Monoclinic Zr2Ti3N5 from first principles

The starting structure is that of TiN (Fm-3m), with 2/5 of the Ti replaced by Zr in one ordered arrangement.

How was it computed?
PBEsol: plane-wave DFT (Quantum ESPRESSO), gave the structure
PET-MAD-S 1.6: machine-learned potential, relaxed for itself

Computing times, on virtual CPUs of a shared server
Method | k-points | One run
PBEsol (Quantum ESPRESSO) | 9×9×7 | 4.6 min on 8 CPUs
PET-MAD-S 1.6 | n/a | under 1 s on 1 CPU
One run is the wall time to compute the 10-atom cell from scratch, at fixed geometry with those k-points, plus any analysis of its bands, orbitals and charges, which differs between methods.

The density of states is a broadened average over interpolated bands, and can be 20% or more from the value at the Fermi level itself.

Where are the atoms?
The crystal is monoclinic (C2/m). Its primitive cell in POSCAR format:
Zr2Ti3N5
1.0
4.8758 -2.1893 -0.0056
4.8758 2.1893 -0.0056
-4.8814 0 4.8679
N Ti Zr
5 3 2
Direct
0 0 0
0.7897 0.7897 0.395
0.5927 0.5927 0.7902
0.4073 0.4073 0.2098
0.2103 0.2103 0.605
0.7008 0.7008 0.5954
0.5 0.5 0
0.2992 0.2992 0.4046
0.0984 0.0984 0.7986
0.9016 0.9016 0.2014

What does the calculation predict?
Formation energy (eV/atom): PBEsol gives −1.902, PET-MAD-S 1.6 gives −1.928
Volume per atom (Å³): PBEsol gives 10.38, PET-MAD-S 1.6 gives 10.68
Bulk modulus (GPa): PET-MAD-S 1.6 gives 234
Density of states at E_F (states/eV per atom): PBEsol gives 0.40

It has no band gap in PBEsol, and the states at the Fermi level are mainly Ti d.

What is known of its stability?
At 0 K, PET-MAD-S 1.6 finds no imaginary vibration in a supercell of 80 atoms.